Relaxed structures: Ru5CoNi2

Hydrostatic pressure was applied to Ru5CoNi2. The atoms and the lattice relaxed at each pressure.

Ru5CoNi2 (I4/mmm), spin-polarized, relaxed in r2SCAN (VASP):
{"group": "I4/mmm", "cell": {"a": 5.232, "c": 7.349}, "sites": [["Co", "2a", 0, 0, 0], ["Ni", "4c", 0, 0.5, 0], ["Ru", "2b", 0, 0, 0.5], ["Ru", "8f", 0.25, 0.25, 0.25]]}

Ru5CoNi2 (I4/mmm), at 4 GPa, spin-polarized, relaxed in r2SCAN (VASP):
{"group": "I4/mmm", "cell": {"a": 5.209, "c": 7.314}, "sites": [["Co", "2a", 0, 0, 0], ["Ni", "4c", 0, 0.5, 0], ["Ru", "2b", 0, 0, 0.5], ["Ru", "8f", 0.25, 0.25, 0.25]]}

Ru5CoNi2 (I4/mmm), at 4 GPa, spin-polarized, relaxed in PBEsol (Quantum ESPRESSO):
{"group": "I4/mmm", "cell": {"a": 5.169, "c": 7.275}, "sites": [["Co", "2a", 0, 0, 0], ["Ni", "4c", 0, 0.5, 0], ["Ru", "2b", 0, 0, 0.5], ["Ru", "8f", 0.25, 0.25, 0.25]]}

Ru5CoNi2 (I4/mmm), at 8 GPa, spin-polarized, relaxed in r2SCAN (VASP):
{"group": "I4/mmm", "cell": {"a": 5.187, "c": 7.281}, "sites": [["Co", "2a", 0, 0, 0], ["Ni", "4c", 0, 0.5, 0], ["Ru", "2b", 0, 0, 0.5], ["Ru", "8f", 0.25, 0.25, 0.25]]}

Ru5CoNi2 (I4/mmm), at 8 GPa, spin-polarized, relaxed in PBEsol (Quantum ESPRESSO):
{"group": "I4/mmm", "cell": {"a": 5.148, "c": 7.244}, "sites": [["Co", "2a", 0, 0, 0], ["Ni", "4c", 0, 0.5, 0], ["Ru", "2b", 0, 0, 0.5], ["Ru", "8f", 0.25, 0.25, 0.25]]}

Ru5CoNi2 (I4/mmm), at 16 GPa, spin-polarized, relaxed in r2SCAN (VASP):
{"group": "I4/mmm", "cell": {"a": 5.147, "c": 7.221}, "sites": [["Co", "2a", 0, 0, 0], ["Ni", "4c", 0, 0.5, 0], ["Ru", "2b", 0, 0, 0.5], ["Ru", "8f", 0.25, 0.25, 0.25]]}

Ru5CoNi2 (I4/mmm), at 16 GPa, spin-polarized, relaxed in PBEsol (Quantum ESPRESSO):
{"group": "I4/mmm", "cell": {"a": 5.111, "c": 7.188}, "sites": [["Co", "2a", 0, 0, 0], ["Ni", "4c", 0, 0.5, 0], ["Ru", "2b", 0, 0, 0.5], ["Ru", "8f", 0.25, 0.25, 0.25]]}
